Monoclinic Ga2Al2Se5S from first principles

Ga2Al2Se5S was modelled from GaAlO3 (Cm; itself made from Ga2O3 by substitution) by replacing O by S, then replacing 83.3% of the S by Se in an ordered pattern.

Method
PBEsol: plane-wave DFT (GPAW), gave the structure
PET-OMAD-S: machine-learned potential, relaxed for itself

Computing times, on virtual CPUs of a shared server
Method | k-points | One run
PBEsol (GPAW) | 7×4×7 | 3.1 min on 2 CPUs
PET-OMAD-S | n/a | under 1 s on 1 CPU
One run is the wall time to compute the 10-atom cell from scratch, at fixed geometry with those k-points, plus any analysis of its bands, orbitals and charges, which differs between methods.

The formation energy's elemental references include the S8 molecule. In PBEsol, the valence edge lies off the points of symmetry and was only roughly located, which at times puts the hole mass 10% or more off.

Structure
The crystal is monoclinic (Cm). Its primitive cell in extended XYZ format, in Å:
10
Lattice="0 3.7647 0 -1.6736 0 7.0889 8.0157 -1.8824 0.1494" pbc="T T T"
Se 7.504 0 2.314
Se -1.285 1.882 5.713
Se 4.491 1.882 3.087
Se 3.552 1.882 6.325
Se 2.743 0 0.762
S 1.758 0 3.923
Al 2.02 1.882 2.27
Al 0.18 0 5.59
Ga 4.413 0 4.834
Ga 6.334 1.882 1.374

Properties
Property | Method and value
Band gap (eV) | PBEsol gives 0.74
Formation energy (eV/atom) | PBEsol gives −0.656, PET-OMAD-S gives −0.655
Volume per atom (Å³) | PBEsol gives 21.49, PET-OMAD-S gives 21.54
Bulk modulus (GPa) | PET-OMAD-S gives 52
Harmonic-mean electron mass (m_e) | PBEsol gives 0.191
Harmonic-mean hole mass (m_e) | PBEsol gives 0.95

In PBEsol the gap is indirect; the valence edge is mainly Se p; the conduction edge is mainly Se p and Ga s.

Stability
At 0 K, PET-OMAD-S finds no imaginary vibration in a supercell of 20 atoms. Its PBEsol energy of mixing from GaAlS3 and GaAlSe3 in the Cm structure is +4 meV/atom.